Computed properties of LiTaP3O10H (C2)

This crystal was built from LiVP3O10H (C2) by replacing V by Ta.

The geometry is from PBEsol (our DFT code, 420 eV cutoff) under symmetry constraints. Single-point runs followed with r2SCAN (our DFT code) and PBE (VASP).

Computing times, on virtual CPUs of a shared Intel Xeon (Granite Rapids) server
Method | k-points | One run
PBEsol (our DFT code) | 5×5×5 | 2.3 min on 1 CPU
PBE (VASP) | 5×5×5 | not given
r2SCAN (our DFT code) | 5×5×5 | 65 s on 1 CPU
HSEsol (our DFT code) | 3×3×3 | 7.7 min on 1 CPU
One run is the wall time to compute the 16-atom cell from scratch, at fixed geometry with those k-points, plus any analysis of its bands, orbitals and charges, which differs between methods.

The cell's proportions changed by 39% as it relaxed. The formation energy's elemental references include orthorhombic P.

The crystal is monoclinic (C2). Its primitive cell in extended XYZ format, in Å:
16
Lattice="4.3093 -4.9451 -0.4807 4.3093 4.9451 -0.4807 -2.9947 0 5.5708" pbc="T T T"
H 4.309 2.405 -0.481
Li 2.812 3.186 2.305
O -0.023 0.065 4.765
O 3.167 -3.163 0.157
O 1.831 -1.103 3.15
O 1.916 0.644 1.427
O 2.187 2.335 4.245
O 3.437 2.335 0.364
O 3.708 0.644 3.182
O 3.793 -1.103 1.459
O 2.457 -3.163 4.452
O 5.647 0.065 -0.155
P 2.417 1.228 -0.01
P 2.812 -0.345 2.305
P 3.207 1.228 4.619
Ta 4.309 -1.627 -0.481

Property | Method and value
Band gap (eV) | PBEsol gives 0.28, r2SCAN gives 0.77, PBE gives 0.37
Formation energy (eV/atom) | PBEsol gives −2.012
Volume per atom (Å³) | PBEsol gives 13.95

The PBEsol gap is so narrow that the bands may be crossed or inverted. The machine-learned potential MACE-MPA-0 has no result, as it relaxes the crystal to another structure.